Relaxed structures: TaVN2

In TaVN2, every N atom was replaced by C or P. Each began in the structure of TaVN2, and the atoms and the lattice relaxed within its symmetry.

TaVN2 (P4/mmm), spin-polarized, unstable to distortion according to a learned potential, relaxed in PBEsol (VASP):
{"group": "P4/mmm", "cell": {"a": 3.017, "c": 4.241}, "sites": [["N", "1a", 0, 0, 0], ["N", "1d", 0.5, 0.5, 0.5], ["Ta", "1c", 0.5, 0.5, 0], ["V", "1b", 0, 0, 0.5]]}

TaVC2 (P4/mmm), relaxed in PBE (CP2K):
{"group": "P4/mmm", "cell": {"a": 3.07, "c": 4.335}, "sites": [["C", "1a", 0, 0, 0], ["C", "1d", 0.5, 0.5, 0.5], ["Ta", "1c", 0.5, 0.5, 0], ["V", "1b", 0, 0, 0.5]]}

TaVP2 (P4/mmm), spin-polarized, not the ground state, unstable to distortion according to a learned potential, relaxed in r2SCAN (VASP) (doubtful):
{"group": "P4/mmm", "cell": {"a": 3.571, "c": 4.978}, "sites": [["P", "1a", 0, 0, 0], ["P", "1d", 0.5, 0.5, 0.5], ["Ta", "1c", 0.5, 0.5, 0], ["V", "1b", 0, 0, 0.5]]}

TaVC2 (P4/mmm), held on the lattice of TaVN2, relaxed in PBEsol (VASP):
{"group": "P4/mmm", "cell": {"a": 3.013, "c": 4.242}, "sites": [["C", "1a", 0, 0, 0], ["C", "1d", 0.5, 0.5, 0.5], ["Ta", "1c", 0.5, 0.5, 0], ["V", "1b", 0, 0, 0.5]]}

TaVC2 (P4/mmm), held on the lattice of TaVN2, relaxed in r2SCAN (VASP):
{"group": "P4/mmm", "cell": {"a": 3.032, "c": 4.268}, "sites": [["C", "1a", 0, 0, 0], ["C", "1d", 0.5, 0.5, 0.5], ["Ta", "1c", 0.5, 0.5, 0], ["V", "1b", 0, 0, 0.5]]}

TaVC2 (P4/mmm), held on the lattice of TaVN2, relaxed in PBE (CP2K):
{"group": "P4/mmm", "cell": {"a": 3.032, "c": 4.267}, "sites": [["C", "1a", 0, 0, 0], ["C", "1d", 0.5, 0.5, 0.5], ["Ta", "1c", 0.5, 0.5, 0], ["V", "1b", 0, 0, 0.5]]}
